Relaxed structures: CdSnAs2

In CdSnAs2, one Sn atom in 8 was replaced by Cu, Ag or Te. All runs used one cell of 32 atoms, in which the atoms and the lattice relaxed.

Cu substituting for Sn in CdSnAs2 (I-42d), 1 in 8, relaxed in r2SCAN (our DFT code):
{"group": "I-4", "cell": {"a": 8.624, "c": 23.796}, "sites": [["As", "8g", 0.0008, 0.7731, 0.9439], ["As", "8g", 0.0011, 0.2505, 0.1869], ["As", "8g", 0.0018, 0.7487, 0.4383], ["As", "8g", 0.0028, 0.253, 0.6858], ["Cd", "4e", 0, 0, 0.2512], ["Cd", "4f", 0, 0.5, 0.5053], ["Cd", "8g", 0.2433, 0.2505, 0.8777], ["Cu", "2a", 0, 0, 0], ["Sn", "2b", 0, 0, 0.5], ["Sn", "2c", 0, 0.5, 0.25], ["Sn", "2d", 0, 0.5, 0.75], ["Sn", "8g", 0.2423, 0.7524, 0.8781]]}

Cu substituting for Sn in CdSnAs2 (I-42d), 1 in 8, relaxed in PBEsol (our DFT code):
{"group": "I-4", "cell": {"a": 8.568, "c": 23.706}, "sites": [["As", "8g", 0.0004, 0.7464, 0.4385], ["As", "8g", 0.0011, 0.7511, 0.1867], ["As", "8g", 0.0014, 0.2264, 0.9444], ["As", "8g", 0.0018, 0.2511, 0.6857], ["Cd", "4e", 0, 0, 0.251], ["Cd", "4f", 0, 0.5, 0.5059], ["Cd", "8g", 0.2433, 0.2515, 0.8777], ["Cu", "2a", 0, 0, 0], ["Sn", "2b", 0, 0, 0.5], ["Sn", "2c", 0, 0.5, 0.25], ["Sn", "2d", 0, 0.5, 0.75], ["Sn", "8g", 0.2416, 0.7527, 0.8783]]}

Cu substituting for Sn in CdSnAs2 (I-42d), 1 in 8, relaxed in LDA (CP2K):
{"group": "I-4", "cell": {"a": 8.493, "c": 23.492}, "sites": [["As", "8g", 0.0003, 0.2271, 0.9438], ["As", "8g", 0.0003, 0.75, 0.1866], ["As", "8g", 0.0011, 0.7473, 0.4385], ["As", "8g", 0.0022, 0.2514, 0.6861], ["Cd", "4e", 0, 0, 0.2506], ["Cd", "4f", 0, 0.5, 0.5057], ["Cd", "8g", 0.2438, 0.2517, 0.8776], ["Cu", "2a", 0, 0, 0], ["Sn", "2b", 0, 0, 0.5], ["Sn", "2c", 0, 0.5, 0.25], ["Sn", "2d", 0, 0.5, 0.75], ["Sn", "8g", 0.2422, 0.752, 0.878]]}

Ag substituting for Sn in CdSnAs2 (I-42d), 1 in 8, relaxed in r2SCAN (our DFT code):
{"group": "I-4", "cell": {"a": 8.66, "c": 23.959}, "sites": [["Ag", "2a", 0, 0, 0], ["As", "8g", 0.0007, 0.7588, 0.9395], ["As", "8g", 0.0012, 0.2502, 0.688], ["As", "8g", 0.0026, 0.7504, 0.4379], ["As", "8g", 0.0029, 0.2528, 0.1864], ["Cd", "4e", 0, 0, 0.2483], ["Cd", "4f", 0, 0.5, 0.5032], ["Cd", "8g", 0.2476, 0.2513, 0.8761], ["Sn", "2b", 0, 0, 0.5], ["Sn", "2c", 0, 0.5, 0.25], ["Sn", "2d", 0, 0.5, 0.75], ["Sn", "8g", 0.2453, 0.7476, 0.8766]]}

Ag substituting for Sn in CdSnAs2 (I-42d), 1 in 8, relaxed in PBEsol (our DFT code):
{"group": "I-4", "cell": {"a": 8.608, "c": 23.855}, "sites": [["Ag", "2a", 0, 0, 0], ["As", "8g", 0.0005, 0.2485, 0.6878], ["As", "8g", 0.0007, 0.2512, 0.1862], ["As", "8g", 0.0014, 0.748, 0.4382], ["As", "8g", 0.0021, 0.2399, 0.9401], ["Cd", "4e", 0, 0, 0.2483], ["Cd", "4f", 0, 0.5, 0.5038], ["Cd", "8g", 0.2476, 0.7483, 0.6239], ["Sn", "2b", 0, 0, 0.5], ["Sn", "2c", 0, 0.5, 0.25], ["Sn", "2d", 0, 0.5, 0.75], ["Sn", "8g", 0.2442, 0.7483, 0.8769]]}

Ag substituting for Sn in CdSnAs2 (I-42d), 1 in 8, relaxed in LDA (CP2K):
{"group": "I-4", "cell": {"a": 8.526, "c": 23.652}, "sites": [["Ag", "2a", 0, 0, 0], ["As", "8g", 0.0007, 0.2402, 0.9395], ["As", "8g", 0.001, 0.2489, 0.6881], ["As", "8g", 0.0014, 0.2522, 0.1861], ["As", "8g", 0.0019, 0.749, 0.4382], ["Cd", "4e", 0, 0, 0.248], ["Cd", "4f", 0, 0.5, 0.5036], ["Cd", "8g", 0.2474, 0.7483, 0.624], ["Sn", "2b", 0, 0, 0.5], ["Sn", "2c", 0, 0.5, 0.25], ["Sn", "2d", 0, 0.5, 0.75], ["Sn", "8g", 0.2449, 0.7478, 0.8766]]}

Te substituting for Sn in CdSnAs2 (I-42d), 1 in 8, relaxed in r2SCAN (our DFT code):
{"group": "I-4", "cell": {"a": 8.719, "c": 24.233}, "sites": [["As", "8g", 0.0005, 0.2488, 0.69], ["As", "8g", 0.0023, 0.738, 0.9335], ["As", "8g", 0.0029, 0.7538, 0.4372], ["As", "8g", 0.0043, 0.2548, 0.1866], ["Cd", "4e", 0, 0, 0.2465], ["Cd", "4f", 0, 0.5, 0.0018], ["Cd", "8g", 0.2464, 0.2485, 0.3736], ["Sn", "2b", 0, 0, 0.5], ["Sn", "2c", 0, 0.5, 0.25], ["Sn", "2d", 0, 0.5, 0.75], ["Sn", "8g", 0.2445, 0.2478, 0.6264], ["Te", "2a", 0, 0, 0]]}

Te substituting for Sn in CdSnAs2 (I-42d), 1 in 8, relaxed in PBEsol (our DFT code):
{"group": "I-4", "cell": {"a": 8.665, "c": 24.136}, "sites": [["As", "8g", 0.0002, 0.7368, 0.9339], ["As", "8g", 0.0011, 0.7525, 0.6898], ["As", "8g", 0.0014, 0.7523, 0.4371], ["As", "8g", 0.0026, 0.2528, 0.1867], ["Cd", "4e", 0, 0, 0.2469], ["Cd", "4f", 0, 0.5, 0.0021], ["Cd", "8g", 0.2465, 0.2487, 0.3736], ["Sn", "2b", 0, 0, 0.5], ["Sn", "2c", 0, 0.5, 0.25], ["Sn", "2d", 0, 0.5, 0.75], ["Sn", "8g", 0.2448, 0.2485, 0.6262], ["Te", "2a", 0, 0, 0]]}

Te substituting for Sn in CdSnAs2 (I-42d), 1 in 8, relaxed in LDA (CP2K):
{"group": "I-4", "cell": {"a": 8.587, "c": 23.926}, "sites": [["As", "8g", 0.0008, 0.7521, 0.69], ["As", "8g", 0.0008, 0.7353, 0.9333], ["As", "8g", 0.0024, 0.7532, 0.437], ["As", "8g", 0.0037, 0.2538, 0.1866], ["Cd", "4e", 0, 0, 0.2466], ["Cd", "4f", 0, 0.5, 0.0024], ["Cd", "8g", 0.246, 0.2489, 0.3735], ["Sn", "2b", 0, 0, 0.5], ["Sn", "2c", 0, 0.5, 0.25], ["Sn", "2d", 0, 0.5, 0.75], ["Sn", "8g", 0.2439, 0.2484, 0.6264], ["Te", "2a", 0, 0, 0]]}
